Relaxed structures: CuGaCr2Se6

A uniaxial stress strained CuGaCr2Se6 along [0001]. Positive strain is tensile. Indices refer to the conventional cell of the ordered crystal (R3). The atoms and the rest of the lattice relaxed, so that the only stress is the imposed one.

CuGaCr2Se6 (R3), -0.5% uniaxial strain along [0001], spin-polarized, relaxed in PBEsol (VASP):
{"group": "R3", "cell": {"a": 6.359, "c": 16.458}, "sites": [["Cr", "3a", 0, 0, 0.3394], ["Cr", "3a", 0, 0, 0.6717], ["Cu", "3a", 0, 0, 0.8876], ["Ga", "3a", 0, 0, 0.0434], ["Se", "9b", 0.0012, 0.3642, 0.9248], ["Se", "9b", 0.0261, 0.6916, 0.4278]]}

CuGaCr2Se6 (R3), +0.5% uniaxial strain along [0001], spin-polarized, relaxed in PBEsol (VASP):
{"group": "R3", "cell": {"a": 6.348, "c": 16.623}, "sites": [["Cr", "3a", 0, 0, 0.3289], ["Cr", "3a", 0, 0, 0.6609], ["Cu", "3a", 0, 0, 0.1105], ["Ga", "3a", 0, 0, 0.9559], ["Se", "9b", 0.0017, 0.641, 0.9062], ["Se", "9b", 0.0311, 0.3346, 0.4084]]}

CuGaCr2Se6 (R3), +1% uniaxial strain along [0001], spin-polarized, relaxed in PBEsol (VASP):
{"group": "R3", "cell": {"a": 6.344, "c": 16.706}, "sites": [["Cr", "3a", 0, 0, 0.3291], ["Cr", "3a", 0, 0, 0.6611], ["Cu", "3a", 0, 0, 0.1095], ["Ga", "3a", 0, 0, 0.9555], ["Se", "9b", 0.0019, 0.6406, 0.9065], ["Se", "9b", 0.0311, 0.3347, 0.4084]]}

CuGaCr2Se6 (R3), +1% uniaxial strain along [0001], other dimensions held, spin-polarized, relaxed in PBEsol (VASP):
{"group": "R3", "cell": {"a": 6.353, "c": 16.706}, "sites": [["Cr", "3a", 0, 0, 0.3387], ["Cr", "3a", 0, 0, 0.6707], ["Cu", "3a", 0, 0, 0.8911], ["Ga", "3a", 0, 0, 0.045], ["Se", "9b", 0.0013, 0.3643, 0.925], ["Se", "9b", 0.0281, 0.6928, 0.4266]]}
